Crystal record: NaCuCoS2 (P3m1)

NaCuCoS2 was modelled from NaCuFeS2 (P3m1) by replacing Fe by Co.

Method
The geometry is from PBE (GPAW, 650 eV cutoff) under symmetry constraints. Single-point runs followed with r2SCAN (GPAW) and LDA (Quantum ESPRESSO). Values from the machine-learned potential SevenNet-0 follow a separate relaxation.

Computing times, on virtual CPUs of a shared server
Method | k-points | One run
PBE (GPAW) | 11×11×6 | 2.6 min on 8 CPUs
LDA (Quantum ESPRESSO) | 11×11×6 | not given
r2SCAN (GPAW) | 11×11×6 | 5.9 min on 6 CPUs
SevenNet-0 | n/a | under 1 s on 1 CPU
One run is the wall time to compute the 5-atom cell from scratch, at fixed geometry with those k-points, plus any analysis of its bands, orbitals and charges, which differs between methods.

The density of states is a broadened average over interpolated bands, and can be 20% or more from the value at the Fermi level itself. The formation energy's elemental references include the S8 molecule. The spins were started parallel, and another order may lie lower.

Structure
The crystal is trigonal, P3m1 (No. 156), with a = 3.828 Å, c = 6.812 Å. Its sites are Na 1c (2/3, 1/3, 0.995); S 1b (1/3, 2/3, 0.723), 1a (0, 0, 0.276); Co 1b (1/3, 2/3, 0.378); Cu 1a (0, 0, 0.629).

Properties
Formation energy (eV/atom): PBE gives −0.481, SevenNet-0 gives −0.490
Spin moment per atom (μB): PBE gives 0.54, r2SCAN gives 0.59, LDA gives 0.49
Volume per atom (Å³): PBE gives 17.29, SevenNet-0 gives 16.76
Bulk modulus (GPa): SevenNet-0 gives 43
Density of states at E_F (states/eV per atom): PBE gives 0.66, r2SCAN gives 0.23, LDA gives 0.81

It has no band gap in PBE, and the states at the Fermi level are mainly Co d.

Stability
At 0 K, SevenNet-0 finds no imaginary vibration in a supercell of 40 atoms.